Relaxed structures: SrNb2O6

Biaxial strain was applied to SrNb2O6 in the (001) plane. Positive strain is tensile. Indices refer to the conventional cell of the ordered crystal (P4/mmm). The atoms and the rest of the lattice relaxed, so that the only stress is the imposed one.

SrNb2O6 (P4/mmm), +0.75% biaxial strain in the (001) plane, relaxed in PBEsol (VASP):
{"group": "P4/mmm", "cell": {"a": 3.954, "c": 7.921}, "sites": [["Nb", "2h", 0.5, 0.5, 0.2592], ["O", "1c", 0.5, 0.5, 0], ["O", "1d", 0.5, 0.5, 0.5], ["O", "4i", 0, 0.5, 0.2327], ["Sr", "1a", 0, 0, 0]]}

SrNb2O6 (P4/mmm), +1.5% biaxial strain in the (001) plane, relaxed in PBEsol (VASP):
{"group": "P4/mmm", "cell": {"a": 3.983, "c": 7.892}, "sites": [["Nb", "2h", 0.5, 0.5, 0.2584], ["O", "1c", 0.5, 0.5, 0], ["O", "1d", 0.5, 0.5, 0.5], ["O", "4i", 0, 0.5, 0.2326], ["Sr", "1a", 0, 0, 0]]}

SrNb2O6 (P4/mmm), +2.25% biaxial strain in the (001) plane, relaxed in PBEsol (VASP):
{"group": "P4/mmm", "cell": {"a": 4.013, "c": 7.866}, "sites": [["Nb", "2h", 0.5, 0.5, 0.2576], ["O", "1c", 0.5, 0.5, 0], ["O", "1d", 0.5, 0.5, 0.5], ["O", "4i", 0, 0.5, 0.2323], ["Sr", "1a", 0, 0, 0]]}

SrNb2O6 (P4/mmm), +2.25% biaxial strain in the (001) plane, other dimensions held, relaxed in PBEsol (VASP):
{"group": "P4/mmm", "cell": {"a": 4.013, "c": 7.952}, "sites": [["Nb", "2h", 0.5, 0.5, 0.2584], ["O", "1c", 0.5, 0.5, 0], ["O", "1d", 0.5, 0.5, 0.5], ["O", "4i", 0, 0.5, 0.2329], ["Sr", "1a", 0, 0, 0]]}
